Relaxed structures: TaWMo2

In TaWMo2, every Mo atom was replaced by Ti, Cu or Nb. Each began in the structure of TaWMo2, and the atoms and the lattice relaxed within its symmetry.

TaWTi2 (Fm-3m), unstable to distortion according to a learned potential, relaxed in r2SCAN:
{"group": "Fm-3m", "cell": {"a": 6.422}, "sites": [["Ta", "4b", 0, 0, 0.5], ["Ti", "8c", 0.25, 0.25, 0.25], ["W", "4a", 0, 0, 0]]}

TaWCu2 (Fm-3m), unstable to distortion according to a learned potential, relaxed in r2SCAN:
{"group": "Fm-3m", "cell": {"a": 6.107}, "sites": [["Cu", "8c", 0.25, 0.25, 0.25], ["Ta", "4b", 0, 0, 0.5], ["W", "4a", 0, 0, 0]]}

TaWNb2 (Fm-3m), relaxed in r2SCAN:
{"group": "Fm-3m", "cell": {"a": 6.523}, "sites": [["Nb", "8c", 0.25, 0.25, 0.25], ["Ta", "4b", 0, 0, 0.5], ["W", "4a", 0, 0, 0]]}

TaWNb2 (Fm-3m), held on the lattice of TaWMo2, relaxed in PBEsol:
{"group": "Fm-3m", "cell": {"a": 6.333}, "sites": [["Nb", "8c", 0.25, 0.25, 0.25], ["Ta", "4b", 0, 0, 0.5], ["W", "4a", 0, 0, 0]]}

TaWNb2 (Fm-3m), held on the lattice of TaWMo2, relaxed in r2SCAN:
{"group": "Fm-3m", "cell": {"a": 6.371}, "sites": [["Nb", "8c", 0.25, 0.25, 0.25], ["Ta", "4b", 0, 0, 0.5], ["W", "4a", 0, 0, 0]]}
